Relaxed structures: ScSbO4

The amount of F in ScSbO4 was varied, by putting it in place of one O atom in cells of 24 and 6 atoms. In each cell the atoms and the lattice relaxed.

ScSbO4 (I-4), relaxed in PBEsol (our DFT code):
{"group": "I-4", "cell": {"a": 6.042, "c": 8.693}, "sites": [["O", "8g", 0.0706, 0.7435, 0.8729], ["Sb", "2d", 0, 0.5, 0.75], ["Sc", "2a", 0, 0, 0]]}

ScSbO4 (I-4), relaxed in revPBE (SIESTA):
{"group": "I-4", "cell": {"a": 5.959, "c": 8.726}, "sites": [["O", "8g", 0.1073, 0.7436, 0.8741], ["Sb", "2d", 0, 0.5, 0.75], ["Sc", "2a", 0, 0, 0]]}

F substituting for O in ScSbO4 (I-4), 6.25% F, spin-polarized, relaxed in PBEsol (our DFT code):
24
Lattice="6.2032 6.1774 -0.2342 5.9024 -5.892 0.0664 -0.0204 -5.8265 -8.6481" pbc="T T T"
Sc 6.213 0.18 -8.849
F 6.307 -7.507 -8.106
O 6.092 -1.538 -7.923
O 5.759 -4.516 -7.476
O 5.544 -10.46 -7.306
Sb 6.05 -2.871 -6.623
Sb 5.697 -8.875 -6.284
O 7.687 -2.946 -5.728
O 1.545 -3.065 -5.636
O 4.684 -2.569 -5.392
O 10.753 -2.995 -5.001
Sc 2.99 -2.65 -4.421
Sc 8.972 -2.662 -4.288
O 8.81 -0.809 -3.673
O 2.639 -0.926 -3.56
O 3.112 -4 -3.014
O 8.694 -3.87 -2.771
Sb 9.208 0.514 -2.415
Sb 2.983 0.284 -2.179
O 4.735 0.028 -1.562
O 10.839 0.131 -1.596
O 7.859 0.558 -1.115
O 1.819 0.017 -0.745
Sc 6.18 0.088 -0.278

F substituting for O in ScSbO4 (I-4), 6.25% F, spin-polarized, relaxed in r2SCAN (our DFT code):
24
Lattice="6.2467 6.1699 -0.2378 5.8695 -5.8112 0.0451 -0.039 -5.7967 -8.6705" pbc="T T T"
Sc 6.249 0.213 -8.876
F 6.327 -7.482 -8.133
O 6.097 -1.501 -7.928
O 5.791 -4.478 -7.511
O 5.509 -10.311 -7.373
Sb 6.036 -2.84 -6.645
Sb 5.599 -8.756 -6.32
O 1.47 -2.967 -5.655
O 7.64 -2.9 -5.709
O 4.638 -2.567 -5.458
O 10.738 -2.995 -5.046
Sc 2.948 -2.586 -4.459
Sc 8.97 -2.605 -4.302
O 8.873 -0.728 -3.726
O 2.661 -0.848 -3.585
O 3.05 -3.923 -3.025
O 8.702 -3.759 -2.731
Sb 9.237 0.579 -2.453
Sb 3.006 0.302 -2.164
O 4.748 0.019 -1.556
O 10.869 0.224 -1.641
O 7.894 0.563 -1.157
O 1.842 -0.007 -0.75
Sc 6.222 0.088 -0.294

F substituting for O in ScSbO4 (I-4), 6.25% F, spin-polarized, relaxed in revPBE (SIESTA):
24
Lattice="6.0895 6.0696 -0.2442 5.8479 -5.842 0.0996 -0.0101 -5.7169 -8.5433" pbc="T T T"
Sc 6.118 0.012 -8.775
F 6.003 -7.675 -8.298
O 5.846 -1.852 -8.107
O 5.62 -4.78 -7.164
O 11.489 -4.63 -7.191
Sb 5.997 -2.985 -6.564
Sb 5.641 -8.933 -6.148
O 7.782 -2.886 -5.861
O 1.669 -3.078 -5.702
O 4.798 -2.508 -5.148
O 10.711 -2.901 -4.689
Sc 2.972 -2.492 -4.355
Sc 8.824 -2.499 -4.212
O 2.494 -0.674 -3.686
O 8.554 -0.575 -3.739
O 2.966 -3.641 -2.727
O 8.384 -3.594 -2.6
Sb 9.078 0.625 -2.332
Sb 2.911 0.436 -2.172
O 4.777 0.239 -1.743
O 10.845 0.168 -1.74
O 7.877 0.475 -0.837
O 1.919 -0.033 -0.596
Sc 6.064 -0.063 -0.283
